K2ScTa2O8 (P4/mmm)

This crystal was modelled from Cs2LaTa2O8 (P4/mmm; itself made from Rb2LaNb2O8 by substitution) by replacing La by Sc, then replacing Cs by K.

We optimised the atoms and lattice with plane-wave PBE in VASP, keeping the symmetry. For comparison we relaxed it with the machine-learned potential MACE-MPA-0.

Computing times, on virtual CPUs of a shared server
Method | k-points | One run
PBE (VASP) | 9×9×2 | 3.7 min on 2 CPUs
r2SCAN (VASP) | 9×9×2 | 8.4 min on 2 CPUs
MACE-MPA-0 | n/a | under 1 s on 1 CPU
One run is the wall time to compute the 13-atom cell from scratch, at fixed geometry with those k-points, plus any analysis of its bands, orbitals and charges, which differs between methods.

A machine-learned potential finds that this structure, once disturbed, distorts and gains at least 149 meV per atom. The density of states is a broadened average over interpolated bands, and can be 20% or more from the value at the Fermi level itself. The orbitals' densities at the program's own Fermi level add up to more than the PBE density of states. Two such values in three are over 10% too low, and some by half. A review of the runs doubts the density of states, as the average over energy may be centred away from the program's own Fermi level.

Formation energy (eV/atom): PBE gives −2.312, MACE-MPA-0 gives −2.498
Volume per atom (Å³): PBE gives 16.21, MACE-MPA-0 gives 15.70
Density of states within 0.4 eV of E_F (states/eV per atom): PBE gives 0.35

It has no band gap in PBE, and the states at the Fermi level are mainly O p.

At 0 K, MACE-MPA-0 finds it unstable, with imaginary vibration at the zone centre (down to 294i cm⁻¹).

data_K2ScTa2O8
_symmetry_space_group_name_H-M 'P4/mmm'
_symmetry_Int_Tables_number 123
_cell_length_a 3.816
_cell_length_b 3.816
_cell_length_c 14.467
_cell_angle_alpha 90
_cell_angle_beta 90
_cell_angle_gamma 90
loop_
_atom_site_label
_atom_site_fract_x
_atom_site_fract_y
_atom_site_fract_z
O1 0.5 0.5 0.5
O2 0.5 0.5 0.2768
O3 0.5 0.5 0
O4 0 0.5 0.1163
K1 0 0 0.382
Sc1 0 0 0
Ta1 0.5 0.5 0.1513